Relaxed structures: BaSr3F8

In BaSr3F8, one Sr atom in 9 (site 2 of 2) was replaced by Na or La. All runs used one cell of 36 atoms, in which the atoms and the lattice relaxed.

Na substituting for Sr (site 2 of 2) in BaSr3F8 (R-3m), 1 in 9, spin-polarized, relaxed in PBEsol (Quantum ESPRESSO):
{"group": "C2/m", "cell": {"a": 7.197, "b": 12.466, "c": 13.686, "beta": 100.1}, "sites": [["Ba", "2d", 0, 0.5, 0.5], ["Ba", "4h", 0, 0.1667, 0.5], ["F", "4i", 0.0608, 0, 0.1822], ["F", "4i", 0.0678, 0.5, 0.7001], ["F", "4i", 0.1785, 0.5, 0.0587], ["F", "4i", 0.1916, 0, 0.5745], ["F", "8j", 0.0613, 0.3333, 0.184], ["F", "8j", 0.0662, 0.1661, 0.7001], ["F", "8j", 0.1901, 0.1706, 0.0587], ["F", "8j", 0.1914, 0.3333, 0.5746], ["Na", "2a", 0, 0, 0], ["Sr", "4g", 0, 0.3334, 0], ["Sr", "4i", 0.2479, 0.5, 0.2399], ["Sr", "8j", 0.246, 0.166, 0.2399]]}
